Crystal record: TiNb2Ir4Al (R-3m)

This crystal was derived from TiNb2Ru4Al (R-3m; itself made from TiNbRu2 by substitution) by replacing Ru by Ir.

Method
Our DFT code relaxed the cell in r2SCAN, with our DFT code's soft PAW datasets, plane waves to 500 eV, Gaussian smearing of 0.1 eV. A copy was also relaxed with PBEsol (our DFT code) and the machine-learned potential PET-OMat-S.

Computing times, on virtual CPUs of a shared AMD EPYC server
Method | k-points | One run
r2SCAN (our DFT code) | 10×10×10 | 91 s on 1 CPU
PBEsol (our DFT code) | 10×10×10 | 68 s on 1 CPU
MS2 (VASP) | 10×10×10 | not given
MS-PBEl (VASP) | 10×10×10 | not given
PET-OMat-S | n/a | under 1 s on 1 CPU
PBEsol+DMFT (w2dynamics) | 10×10×10 | not given
One run is the wall time to compute the 8-atom cell from scratch, at fixed geometry with those k-points, plus any analysis of its bands, orbitals and charges, which differs between methods. DMFT's k-points and times are for primitive cells, which can have fewer atoms, and one run covers its bands and all the iterations of its loop.

A machine-learned potential finds that this structure, once disturbed, distorts and gains at least 34 meV per atom. The density of states is a broadened average over interpolated bands, and can be 20% or more from the value at the Fermi level itself.

Properties
Formation energy (eV/atom): r2SCAN gives −0.643, PBEsol gives −0.560, PET-OMat-S gives −0.562
Volume per atom (Å³): r2SCAN gives 15.41, PBEsol gives 15.15, PET-OMat-S gives 15.74
Density of states at E_F (states/eV per atom): r2SCAN gives 0.70, PBEsol gives 0.73
Highest phonon at Γ (cm⁻¹): PBEsol gives 400, PET-OMat-S gives 384

It has no band gap in r2SCAN, and the states at the Fermi level are mainly Ir d, Nb d and Ti d. Dynamical mean-field theory (PBEsol+DMFT in w2dynamics; U = 3 eV and J = 0.48 eV on Nb d; U = 3.7 eV and J = 0.57 eV on Ti d) describes the paramagnet at 600 K. Such results depend on U and J. The paramagnet is a Fermi liquid. It has a mass enhancement of 1.1 and no large unscreened d moment.

Stability
At 0 K, r2SCAN finds a vibration that is very soft or unstable.

Structure
The crystal is trigonal (R-3m). Its primitive cell in JSON:
{"lattice_angstrom": [[-2.2002, 3.8109, 0.0], [2.2002, 3.8109, 0.0], [2.2002, -1.2703, -7.3521]], "species": ["Al", "Ti", "Nb", "Nb", "Ir", "Ir", "Ir", "Ir"], "fractional": [[0.0, 0.0, 0.0], [0.0, 0.5, 0.5], [0.49, 0.755, 0.735], [0.51, 0.245, 0.265], [0.2578, 0.3711, 0.8867], [0.7759, 0.1121, 0.6638], [0.2241, 0.8879, 0.3362], [0.7422, 0.6289, 0.1133]]}